Relaxed structures: MgSn5O6

Hydrostatic pressure was applied to MgSn5O6. The atoms and the lattice relaxed at each pressure.

MgSn5O6 (P4mm), unstable to distortion according to a learned potential, relaxed in rev-vdW-DF2 (VASP):
{"group": "P4mm", "cell": {"a": 3.865, "c": 14.398}, "sites": [["Mg", "1b", 0.5, 0.5, 0.2991], ["O", "2c", 0, 0.5, 0.3295], ["O", "2c", 0, 0.5, 0.6631], ["O", "2c", 0, 0.5, 0.9976], ["Sn", "1a", 0, 0, 0.0765], ["Sn", "1a", 0, 0, 0.4064], ["Sn", "1a", 0, 0, 0.7413], ["Sn", "1b", 0.5, 0.5, 0.5811], ["Sn", "1b", 0.5, 0.5, 0.9152]]}

MgSn5O6 (P4mm), at 1.5 GPa, relaxed in rev-vdW-DF2 (VASP):
{"group": "P4mm", "cell": {"a": 3.851, "c": 13.707}, "sites": [["Mg", "1b", 0.5, 0.5, 0.2918], ["O", "2c", 0, 0.5, 0.003], ["O", "2c", 0, 0.5, 0.3235], ["O", "2c", 0, 0.5, 0.663], ["Sn", "1a", 0, 0, 0.0858], ["Sn", "1a", 0, 0, 0.4043], ["Sn", "1a", 0, 0, 0.7451], ["Sn", "1b", 0.5, 0.5, 0.5773], ["Sn", "1b", 0.5, 0.5, 0.9167]]}

MgSn5O6 (P4mm), at 3 GPa, relaxed in rev-vdW-DF2 (VASP):
{"group": "P4mm", "cell": {"a": 3.838, "c": 13.282}, "sites": [["Mg", "1b", 0.5, 0.5, 0.2877], ["O", "2c", 0, 0.5, 0.0057], ["O", "2c", 0, 0.5, 0.3204], ["O", "2c", 0, 0.5, 0.663], ["Sn", "1a", 0, 0, 0.0911], ["Sn", "1a", 0, 0, 0.404], ["Sn", "1a", 0, 0, 0.7475], ["Sn", "1b", 0.5, 0.5, 0.5748], ["Sn", "1b", 0.5, 0.5, 0.9168]]}

MgSn5O6 (P4mm), at 4.5 GPa, relaxed in rev-vdW-DF2 (VASP):
{"group": "P4mm", "cell": {"a": 3.826, "c": 12.975}, "sites": [["Mg", "1b", 0.5, 0.5, 0.2854], ["O", "2c", 0, 0.5, 0.007], ["O", "2c", 0, 0.5, 0.3187], ["O", "2c", 0, 0.5, 0.6629], ["Sn", "1a", 0, 0, 0.0944], ["Sn", "1a", 0, 0, 0.4044], ["Sn", "1a", 0, 0, 0.7494], ["Sn", "1b", 0.5, 0.5, 0.573], ["Sn", "1b", 0.5, 0.5, 0.9163]]}

MgSn5O6 (P4mm), at 6 GPa, relaxed in rev-vdW-DF2 (VASP):
{"group": "P4mm", "cell": {"a": 3.815, "c": 12.734}, "sites": [["Mg", "1b", 0.5, 0.5, 0.2833], ["O", "2c", 0, 0.5, 0.008], ["O", "2c", 0, 0.5, 0.3175], ["O", "2c", 0, 0.5, 0.6629], ["Sn", "1a", 0, 0, 0.097], ["Sn", "1a", 0, 0, 0.4048], ["Sn", "1a", 0, 0, 0.751], ["Sn", "1b", 0.5, 0.5, 0.5716], ["Sn", "1b", 0.5, 0.5, 0.9157]]}
